Relaxed structures: In2AlSb3

In In2AlSb3, every Al atom was replaced by B, Ga or Au. Each began in the structure of In2AlSb3, and the atoms and the lattice relaxed within its symmetry.

In2AlSb3 (Imm2), relaxed in PBE (CP2K):
{"group": "Imm2", "cell": {"a": 4.6, "b": 13.802, "c": 6.52}, "sites": [["Al", "2b", 0, 0.5, 0.9996], ["In", "4d", 0, 0.1644, 0.9999], ["Sb", "2a", 0, 0, 0.7279], ["Sb", "4d", 0, 0.3399, 0.7614]]}

In2BSb3 (Imm2), relaxed in PBE (CP2K):
{"group": "Imm2", "cell": {"a": 4.31, "b": 13.081, "c": 6.33}, "sites": [["B", "2b", 0, 0.5, 0.9925], ["In", "4d", 0, 0.1603, 0.9978], ["Sb", "2a", 0, 0, 0.6874], ["Sb", "4d", 0, 0.3548, 0.7873]]}

In2AuSb3 (Imm2), relaxed in PBEsol (our DFT code):
{"group": "Imm2", "cell": {"a": 4.605, "b": 13.956, "c": 6.066}, "sites": [["Au", "2b", 0, 0.5, 0.0003], ["In", "4d", 0, 0.1612, 0.0018], ["Sb", "2a", 0, 0, 0.2867], ["Sb", "4d", 0, 0.3384, 0.2297]]}

In2AuSb3 (Imm2), relaxed in PBE (CP2K):
{"group": "Imm2", "cell": {"a": 4.696, "b": 14.234, "c": 6.236}, "sites": [["Au", "2b", 0, 0.5, 0.9995], ["In", "4d", 0, 0.1619, 0.0021], ["Sb", "2a", 0, 0, 0.2847], ["Sb", "4d", 0, 0.3389, 0.2308]]}

In2GaSb3 (Imm2), held on the lattice of In2AlSb3, relaxed in PBEsol (our DFT code):
{"group": "Imm2", "cell": {"a": 4.526, "b": 13.552, "c": 6.386}, "sites": [["Ga", "2b", 0, 0.5, 0.0002], ["In", "4d", 0, 0.1645, 0.0001], ["Sb", "2a", 0, 0, 0.2718], ["Sb", "4d", 0, 0.34, 0.2389]]}

In2GaSb3 (Imm2), held on the lattice of In2AlSb3, relaxed in PBE (CP2K):
{"group": "Imm2", "cell": {"a": 4.605, "b": 13.806, "c": 6.514}, "sites": [["Ga", "2b", 0, 0.5, 0.9998], ["In", "4d", 0, 0.1646, 0.9998], ["Sb", "2a", 0, 0, 0.7289], ["Sb", "4d", 0, 0.3399, 0.7609]]}
